Tetragonal FeCoB2 from first principles

The starting structure is that of FeB (I4_1/amd), with half of the Fe replaced by Co in one ordered arrangement.

How was it computed?
The geometry is from PBEsol (VASP, 520 eV cutoff) under symmetry constraints. Values from the machine-learned potential PET-OMat-S follow a separate relaxation.

Computing times, on virtual CPUs of a shared server
Method | k-points | One run
PBEsol (VASP) | 12×12×12 | 2.3 min on 4 CPUs
PET-OMat-S | n/a | under 1 s on 1 CPU
One run is the wall time to compute the 8-atom cell from scratch, at fixed geometry with those k-points, plus any analysis of its bands, orbitals and charges, which differs between methods.

Bulk FeCoB2 was computed with parallel spins. At its relaxed geometry under PBEsol, the lower of two antiparallel starts ends within 15 meV per magnetic atom, so the true order is left open. The k-mesh alone can make changes of about 3% in the density of states, so its trend here is hardly resolved.

Where are the atoms?
The crystal is tetragonal (I-4m2). Its primitive cell in JSON:
{"lattice_angstrom": [[-2.9088, 0.0, 0.0], [0.0, 0.0, -2.9088], [-1.4544, -7.2875, 1.4544]], "species": ["B", "B", "B", "B", "Fe", "Fe", "Co", "Co"], "fractional": [[0.3357, 0.6643, 0.3286], [0.0919, 0.4081, 0.8162], [0.4081, 0.0919, 0.1838], [0.6643, 0.3357, 0.6714], [0.5544, 0.9456, 0.8911], [0.9456, 0.5544, 0.1089], [0.8046, 0.1954, 0.3908], [0.1954, 0.8046, 0.6092]]}

What does the calculation predict?
Property | Method and value
Formation energy (eV/atom) | PBEsol gives −0.449, PET-OMat-S gives −0.368
Spin moment per atom (μB) | PBEsol gives 0.37
Volume per atom (Å³) | PBEsol gives 7.71, PET-OMat-S gives 7.90
Bulk modulus (GPa) | PET-OMat-S gives 268

It has no band gap in PBEsol, and the states at the Fermi level are mainly Fe d and Co d.

What is known of its stability?
At 0 K, PET-OMat-S finds no imaginary vibration in a supercell of 32 atoms.